Relaxed structures: Fe4Pt

Films of Fe4Pt with (110) faces were cut to different thicknesses. Each has the bulk's composition, and bare surfaces. Indices refer to the conventional cell of the ordered crystal (I4/m). On the cubic axes of the simpler crystal in which Fe and Pt aren't told apart, (110) is of the type {310}. The in-plane lattice was held at the bulk's, and all atoms relaxed.

Fe4Pt (I4/m), spin-polarized, relaxed in r2SCAN:
{"group": "I4/m", "cell": {"a": 6.595, "c": 2.906}, "sites": [["Fe", "8h", 0.1054, 0.69, 0.5], ["Pt", "2a", 0, 0, 0]]}

Fe4Pt (I4/m), spin-polarized, relaxed in PBEsol:
{"group": "I4/m", "cell": {"a": 6.509, "c": 2.865}, "sites": [["Fe", "8h", 0.1076, 0.6875, 0.5], ["Pt", "2a", 0, 0, 0]]}

The (110) surface of Fe4Pt (I4/m), 4.6 Å film, spin-polarized, relaxed in r2SCAN:
5
Lattice="4.8841 -0.0139 0 -0.8564 2.7766 0 0 0 16.8826" pbc="T T F"
Fe 3.051 2.462 6.576
Fe 1.876 0.579 7.465
Pt -0.428 1.388 8.441
Fe 2.152 2.184 9.417
Fe 0.976 0.301 10.307

The (110) surface of Fe4Pt (I4/m), 4.6 Å film, spin-polarized, relaxed in PBEsol:
5
Lattice="4.8205 -0.0123 0 -0.8445 2.7379 0 0 0 16.8826" pbc="T T F"
Fe 2.99 2.422 6.599
Fe 1.868 0.576 7.486
Pt -0.422 1.369 8.441
Fe 2.108 2.149 9.396
Fe 0.986 0.304 10.283

The (110) surface of Fe4Pt (I4/m), 9.2 Å film, spin-polarized, relaxed in r2SCAN:
10
Lattice="4.8841 -0.0139 0 -0.8564 2.7766 0 0 0 21.4967" pbc="T T F"
Fe 3.076 2.469 6.56
Fe 1.885 0.582 7.46
Pt -0.406 1.395 8.384
Fe 2.187 2.195 9.369
Fe 0.913 0.282 10.361
Fe 3.543 1.093 11.136
Fe 1.413 1.956 12.127
Pt 4.006 2.756 13.113
Fe 2.571 0.793 14.037
Fe 0.523 1.682 14.937

The (110) surface of Fe4Pt (I4/m), 9.2 Å film, spin-polarized, relaxed in PBEsol:
10
Lattice="4.8205 -0.0123 0 -0.8445 2.7379 0 0 0 21.4967" pbc="T T F"
Fe 3.017 2.43 6.606
Fe 1.865 0.575 7.489
Pt -0.409 1.373 8.436
Fe 2.131 2.156 9.388
Fe 0.906 0.28 10.39
Fe 3.492 1.077 11.107
Fe 1.423 1.938 12.109
Pt 3.962 2.721 13.061
Fe 2.533 0.781 14.007
Fe 0.537 1.665 14.891

The (110) surface of Fe4Pt (I4/m), 13.8 Å film, spin-polarized, relaxed in r2SCAN:
15
Lattice="4.8841 -0.0139 0 -0.8564 2.7766 0 0 0 26.1109" pbc="T T F"
Fe 3.073 2.468 6.541
Fe 1.886 0.582 7.437
Pt -0.407 1.395 8.364
Fe 2.186 2.195 9.351
Fe 0.92 0.284 10.334
Fe 3.551 1.095 11.114
Fe 1.424 1.96 12.106
Pt 0 0 13.055
Fe 2.604 0.803 14.005
Fe 0.476 1.667 14.997
Fe 3.107 2.479 15.777
Fe 1.842 0.568 16.76
Pt 4.435 1.368 17.747
Fe 2.142 2.181 18.674
Fe 0.955 0.295 19.57

The (110) surface of Fe4Pt (I4/m), 13.8 Å film, spin-polarized, relaxed in PBEsol:
15
Lattice="4.8205 -0.0123 0 -0.8445 2.7379 0 0 0 26.1109" pbc="T T F"
Fe 3.028 2.433 6.604
Fe 1.876 0.579 7.491
Pt -0.403 1.375 8.439
Fe 2.137 2.158 9.388
Fe 0.909 0.28 10.394
Fe 3.495 1.078 11.12
Fe 1.426 1.939 12.109
Pt 0 0 13.055
Fe 2.55 0.786 14.002
Fe 0.481 1.648 14.991
Fe 3.067 2.445 15.717
Fe 1.839 0.567 16.722
Pt 4.379 1.351 17.672
Fe 2.1 2.147 18.62
Fe 0.948 0.292 19.507
